Relaxed structures: TiAlRu2

The amount of Nb in TiAlRu2 was varied, by putting it in place of one Al atom in cells of 32 and 16 atoms. In each cell the atoms and the lattice relaxed.

Nb substituting for Al in TiAlRu2 (Fm-3m), 12.5% Nb, relaxed in r2SCAN (VASP):
{"group": "Fm-3m", "cell": {"a": 12.155}, "sites": [["Al", "4b", 0, 0, 0.5], ["Al", "24d", 0, 0.25, 0.25], ["Nb", "4a", 0, 0, 0], ["Ru", "32f", 0.125, 0.125, 0.125], ["Ru", "32f", 0.1256, 0.1256, 0.3744], ["Ti", "8c", 0.25, 0.25, 0.25], ["Ti", "24e", 0, 0, 0.2564]]}

Nb substituting for Al in TiAlRu2 (Fm-3m), 12.5% Nb, relaxed in PBEsol (VASP):
{"group": "Fm-3m", "cell": {"a": 12.087}, "sites": [["Al", "4b", 0, 0, 0.5], ["Al", "24d", 0, 0.25, 0.25], ["Nb", "4a", 0, 0, 0], ["Ru", "32f", 0.125, 0.125, 0.125], ["Ru", "32f", 0.1256, 0.1256, 0.3744], ["Ti", "8c", 0.25, 0.25, 0.25], ["Ti", "24e", 0, 0, 0.2561]]}

Nb substituting for Al in TiAlRu2 (Fm-3m), 25% Nb, relaxed in r2SCAN (VASP):
{"group": "Pm-3m", "cell": {"a": 6.1}, "sites": [["Al", "3c", 0, 0.5, 0.5], ["Nb", "1a", 0, 0, 0], ["Ru", "8g", 0.2501, 0.2501, 0.2501], ["Ti", "1b", 0.5, 0.5, 0.5], ["Ti", "3d", 0, 0, 0.5]]}

Nb substituting for Al in TiAlRu2 (Fm-3m), 25% Nb, relaxed in PBEsol (VASP):
{"group": "Pm-3m", "cell": {"a": 6.065}, "sites": [["Al", "3c", 0, 0.5, 0.5], ["Nb", "1a", 0, 0, 0], ["Ru", "8g", 0.25, 0.25, 0.25], ["Ti", "1b", 0.5, 0.5, 0.5], ["Ti", "3d", 0, 0, 0.5]]}
